Relaxed structures: Ga2AlN3

In Ga2AlN3, one Ga atom in 16 (site 2 of 2) was replaced by Si or Zn. All runs used one cell of 48 atoms, in which the atoms and the lattice relaxed.

Si substituting for Ga (site 2 of 2) in Ga2AlN3 (P63mc), 1 in 16, relaxed in PBEsol:
{"group": "P3m1", "cell": {"a": 6.316, "c": 15.382}, "sites": [["Al", "1a", 0, 0, 0.3327], ["Al", "1c", "2/3", "1/3", 0.8326], ["Al", "3d", 0, 0.5, 0.3337], ["Al", "3d", 0.165, 0.33, 0.8335], ["Ga", "1a", 0, 0, 0.9995], ["Ga", "1c", "2/3", "1/3", 0.1675], ["Ga", "1c", "2/3", "1/3", 0.4968], ["Ga", "3d", 0.0002, 0.5001, 0.9977], ["Ga", "3d", 0.1665, 0.3331, 0.4994], ["Ga", "3d", 0.167, 0.334, 0.1673], ["Ga", "3d", 0.5006, 0.0012, 0.6662], ["N", "1a", 0, 0, 0.2098], ["N", "1a", 0, 0, 0.552], ["N", "1a", 0, 0, 0.872], ["N", "1c", "2/3", "1/3", 0.0395], ["N", "1c", "2/3", "1/3", 0.3699], ["N", "1c", "2/3", "1/3", 0.7095], ["N", "3d", 0.0004, 0.5002, 0.2105], ["N", "3d", 0.0012, 0.5006, 0.8684], ["N", "3d", 0.1538, 0.3076, 0.7076], ["N", "3d", 0.1657, 0.3314, 0.3722], ["N", "3d", 0.1671, 0.3342, 0.04], ["N", "3d", 0.5004, 0.0007, 0.5401], ["Si", "1a", 0, 0, 0.6686]]}

Zn substituting for Ga (site 2 of 2) in Ga2AlN3 (P63mc), 1 in 16, relaxed in PBEsol:
{"group": "P3m1", "cell": {"a": 6.31, "c": 15.434}, "sites": [["Al", "1a", 0, 0, 0.3335], ["Al", "1c", "2/3", "1/3", 0.8342], ["Al", "3d", 0.0002, 0.5001, 0.3327], ["Al", "3d", 0.167, 0.3339, 0.834], ["Ga", "1a", 0, 0, 0.9983], ["Ga", "1c", "2/3", "1/3", 0.1673], ["Ga", "1c", "2/3", "1/3", 0.4975], ["Ga", "3d", 0.0003, 0.5002, 0.6667], ["Ga", "3d", 0.1662, 0.3324, 0.4972], ["Ga", "3d", 0.1665, 0.3331, 0.1674], ["Ga", "3d", 0.5001, 0.0002, 0.9987], ["N", "1a", 0, 0, 0.2104], ["N", "1a", 0, 0, 0.5369], ["N", "1a", 0, 0, 0.8713], ["N", "1c", "2/3", "1/3", 0.0409], ["N", "1c", "2/3", "1/3", 0.3706], ["N", "1c", "2/3", "1/3", 0.7103], ["N", "3d", 0.0001, 0.5, 0.5403], ["N", "3d", 0.1666, 0.3332, 0.0408], ["N", "3d", 0.1672, 0.3344, 0.3701], ["N", "3d", 0.1702, 0.3403, 0.7116], ["N", "3d", 0.5001, 0.0001, 0.2099], ["N", "3d", 0.5003, 0.0007, 0.8718], ["Zn", "1a", 0, 0, 0.6652]]}
